Trigonal Mo2SnN from first principles

Mo2SnN was derived from Ti2SnN (R3m) by replacing Ti by Mo.

Structure relaxed by r2SCAN in our DFT code. Relaxed separately: the hybrid HSE06 (our DFT code).

Computing times, on virtual CPUs of a shared AMD EPYC server
Method | k-points | One run
r2SCAN (our DFT code) | 14×14×14 | 71 s on 1 CPU
OFR2 (VASP) | 14×14×14 | not given
HSE06 (our DFT code) | 11×11×11 | 32 s on 8 CPUs
HSE12s (our DFT code) | 11×11×11 | 33 s on 8 CPUs
PBEsol+DMFT (w2dynamics) | 14×14×14 | not given
One run is the wall time to compute the 4-atom cell from scratch, at fixed geometry with those k-points, plus any analysis of its bands, orbitals and charges, which differs between methods. DMFT's k-points and times are for primitive cells, which can have fewer atoms, and one run covers its bands and all the iterations of its loop.

A machine-learned potential finds that this structure, once disturbed, distorts and gains at least 55 meV per atom. The plasma energy is the unscreened one, from the bands' slopes on the Fermi surface, which was sampled on a fine grid of its own, and not on the k-mesh. It is not the plasmon's energy, which is shifted by transitions between bands. Among metals that have been measured, Drude fits to optical data mostly come within 10% of such values for simple and noble metals. They are up to about 40% lower for transition metals and their compounds, and lower still for strongly correlated ones. The mean over directions is a root mean square. The product ρλ of resistivity and mean free path follows from the Fermi surface alone, which was sampled on a fine grid of its own, and not on the k-mesh. It assumes one mean free path λ for all electrons, and gives neither ρ nor λ by itself. The smaller it is, the less resistivity a thin film's or wire's surfaces add. As a guide to real films it is rough: among metals that have been measured, fits to resistivity against thickness match it for some, and are larger for most, at times tenfold. The mean over directions is a harmonic one. HSE06 tends to make a metal's bands too wide and its moments too large, so a GGA is often nearer to measurement.

Trigonal, R3m (No. 160, hexagonal axes), with a = 3.237 Å, c = 19.590 Å
N 3a (0, 0, 0.6159)
Mo 3a (0, 0, 0.9959), 3a (0, 0, 0.2277)
Sn 3a (0, 0, 0.4458)

Method | Formation energy (eV/atom) | Volume per atom (Å³) | Drude plasma energy (mean over directions), in eV | Resistivity times mean free path, ρλ (mean over directions), in 10⁻¹⁶ Ω m²
r2SCAN | 0.020 | 14.81 | 4.32 | 11.1
HSE06 | 0.080 | 14.55 | n/a | n/a

It has no band gap in r2SCAN, and the states at the Fermi level are mainly Mo d. It has none in HSE06 or HSE12s either. PBEsol in our DFT code disagrees on the formation energy, giving −0.123 eV/atom. Dynamical mean-field theory (PBEsol+DMFT in w2dynamics; U = 3.7 eV and J = 0.53 eV on Mo d; a static U of 6 eV on N p) describes the paramagnet at 600 K. Such results depend on U and J, and some true Mott insulators stay metals. The paramagnet is a Fermi liquid. It has a mass enhancement of 1.1 and no large unscreened d moment.

At 0 K, PBEsol in our DFT code finds it unstable against strain, though PBEsol in the program VASP finds no imaginary vibration at the zone centre.